Relaxed structures: AuCu2In4

The outermost plane of In on both faces of a (100) film of AuCu2In4 was replaced by Ag, Cd or Sn. The film has 21 atoms in its cell. They relaxed, at the in-plane lattice that an earlier step gave it.

A (100) film of AuCu2In4, about 11 Å thick (on the ordered crystal's own axes), relaxed in PBEsol:
21
Lattice="9.2257 0 0 0 4.2942 0 0 0 22.9825" pbc="T T F"
In 6.013 2.147 6.503
In 8.437 0 7.156
Cu 3.497 2.147 7.323
Au 0.994 2.147 7.86
Cu 7.737 2.147 8.626
In 2.623 0 8.692
In 5.096 2.147 9.402
In 7.131 0 10.078
In 0.325 2.147 10.685
Cu 4.46 0 10.778
Au 1.987 0 11.491
Cu 8.74 0 12.205
In 3.649 2.147 12.297
In 6.068 0 12.905
In 8.104 2.147 13.58
In 1.351 0 14.291
Cu 5.463 2.147 14.356
Au 2.979 2.147 15.123
Cu 0.477 2.147 15.659
In 4.762 0 15.826
In 7.186 2.147 16.48

A (100) film of AuCu2In4, about 11 Å thick (on the ordered crystal's own axes), relaxed in r2SCAN:
21
Lattice="9.2257 0 0 0 4.2942 0 0 0 22.9825" pbc="T T F"
In 6.014 2.147 6.411
In 8.384 0 7.085
Cu 3.495 2.147 7.261
Au 0.985 2.147 7.822
Cu 7.73 2.147 8.595
In 2.62 0 8.662
In 5.103 2.147 9.341
In 7.139 0 10.069
Cu 4.464 0 10.748
In 0.293 2.147 10.692
Au 1.987 0 11.491
Cu 8.736 0 12.235
In 3.681 2.147 12.29
In 6.061 0 12.913
In 8.096 2.147 13.641
In 1.354 0 14.32
Cu 5.469 2.147 14.388
Au 2.989 2.147 15.161
Cu 0.479 2.147 15.722
In 4.816 0 15.897
In 7.185 2.147 16.572

A (100) film of AuCu2In4, about 11 Å thick (on the ordered crystal's own axes), with Ag for the outermost In, relaxed in PBEsol:
21
Lattice="9.2257 0 0 0 4.2942 0 0 0 22.9765" pbc="T T F"
Ag 6.134 2.147 6.726
In 8.42 0 7.215
Cu 3.539 2.147 7.315
Au 1.042 2.147 7.887
In 2.66 0 8.673
Cu 7.807 2.147 8.686
In 5.167 2.147 9.315
In 7.157 0 10.13
Cu 4.462 0 10.698
In 0.328 2.147 10.742
Au 1.987 0 11.488
In 3.646 2.147 12.235
Cu 8.737 0 12.279
In 6.043 0 12.847
In 8.032 2.147 13.662
In 1.314 0 14.303
Cu 5.393 2.147 14.291
Au 2.931 2.147 15.09
Cu 0.435 2.147 15.661
In 4.78 0 15.761
Ag 7.066 2.147 16.251

A (100) film of AuCu2In4, about 11 Å thick (on the ordered crystal's own axes), with Ag for the outermost In, relaxed in r2SCAN:
21
Lattice="9.2257 0 0 0 4.2942 0 0 0 22.9765" pbc="T T F"
Ag 6.141 2.147 6.645
In 8.432 0 7.152
Cu 3.546 2.147 7.25
Au 1.052 2.147 7.851
In 2.684 0 8.647
Cu 7.81 2.147 8.646
In 5.174 2.147 9.261
In 7.163 0 10.116
Cu 4.472 0 10.682
In 0.307 2.147 10.742
Au 1.987 0 11.488
In 3.667 2.147 12.235
Cu 8.728 0 12.295
In 6.037 0 12.861
In 8.025 2.147 13.716
In 1.29 0 14.33
Cu 5.389 2.147 14.33
Au 2.921 2.147 15.126
Cu 0.428 2.147 15.726
In 4.768 0 15.824
Ag 7.058 2.147 16.331

A (100) film of AuCu2In4, about 11 Å thick (on the ordered crystal's own axes), with Cd for the outermost In, relaxed in PBEsol:
21
Lattice="9.2257 0 0 0 4.2942 0 0 0 22.9765" pbc="T T F"
Cd 6.062 2.147 6.625
In 8.543 0 7.212
Cu 3.532 2.147 7.325
Au 1.052 2.147 7.899
Cu 7.791 2.147 8.645
In 2.68 0 8.691
In 5.118 2.147 9.409
In 7.156 0 10.092
In 0.344 2.147 10.69
Cu 4.462 0 10.75
Au 1.987 0 11.488
Cu 8.737 0 12.226
In 3.63 2.147 12.287
In 6.043 0 12.885
In 8.081 2.147 13.568
In 1.294 0 14.285
Cu 5.409 2.147 14.331
Au 2.921 2.147 15.077
Cu 0.442 2.147 15.651
In 4.656 0 15.764
Cd 7.137 2.147 16.351

A (100) film of AuCu2In4, about 11 Å thick (on the ordered crystal's own axes), with Cd for the outermost In, relaxed in r2SCAN:
21
Lattice="9.2257 0 0 0 4.2942 0 0 0 22.9765" pbc="T T F"
Cd 6.068 2.147 6.528
In 8.501 0 7.132
Cu 3.529 2.147 7.256
Au 1.044 2.147 7.861
Cu 7.784 2.147 8.612
In 2.68 0 8.663
In 5.12 2.147 9.345
In 7.161 0 10.078
Cu 4.469 0 10.728
In 0.322 2.147 10.69
Au 1.987 0 11.488
Cu 8.731 0 12.248
In 3.652 2.147 12.286
In 6.039 0 12.898
In 8.079 2.147 13.631
In 1.294 0 14.313
Cu 5.415 2.147 14.365
Au 2.93 2.147 15.115
Cu 0.444 2.147 15.721
In 4.698 0 15.844
Cd 7.131 2.147 16.448

A (100) film of AuCu2In4, about 11 Å thick (on the ordered crystal's own axes), with Sn for the outermost In, relaxed in PBEsol:
21
Lattice="9.2257 0 0 0 4.2942 0 0 0 22.9765" pbc="T T F"
Sn 6.136 2.147 6.529
In 8.412 0 7.179
Cu 3.59 2.147 7.321
Au 1.048 2.147 7.824
In 2.625 0 8.659
Cu 7.798 2.147 8.671
In 5.176 2.147 9.379
In 7.168 0 10.108
Cu 4.449 0 10.702
In 0.326 2.147 10.719
Au 1.987 0 11.488
Cu 8.751 0 12.275
In 3.648 2.147 12.258
In 6.031 0 12.868
In 8.023 2.147 13.598
In 1.349 0 14.317
Cu 5.401 2.147 14.305
Au 2.926 2.147 15.152
Cu 0.384 2.147 15.655
In 4.787 0 15.798
Sn 7.064 2.147 16.447

A (100) film of AuCu2In4, about 11 Å thick (on the ordered crystal's own axes), with Sn for the outermost In, relaxed in r2SCAN:
21
Lattice="9.2257 0 0 0 4.2942 0 0 0 22.9765" pbc="T T F"
Sn 6.151 2.147 6.457
In 8.38 0 7.126
Cu 3.596 2.147 7.252
Au 1.051 2.147 7.771
In 2.625 0 8.625
Cu 7.799 2.147 8.639
In 5.178 2.147 9.32
In 7.173 0 10.103
Cu 4.452 0 10.674
In 0.299 2.147 10.722
Au 1.987 0 11.488
Cu 8.748 0 12.302
In 3.675 2.147 12.254
In 6.026 0 12.874
In 8.021 2.147 13.656
Cu 5.401 2.147 14.337
In 1.349 0 14.351
Au 2.923 2.147 15.206
Cu 0.378 2.147 15.724
In 4.819 0 15.85
Sn 7.049 2.147 16.52
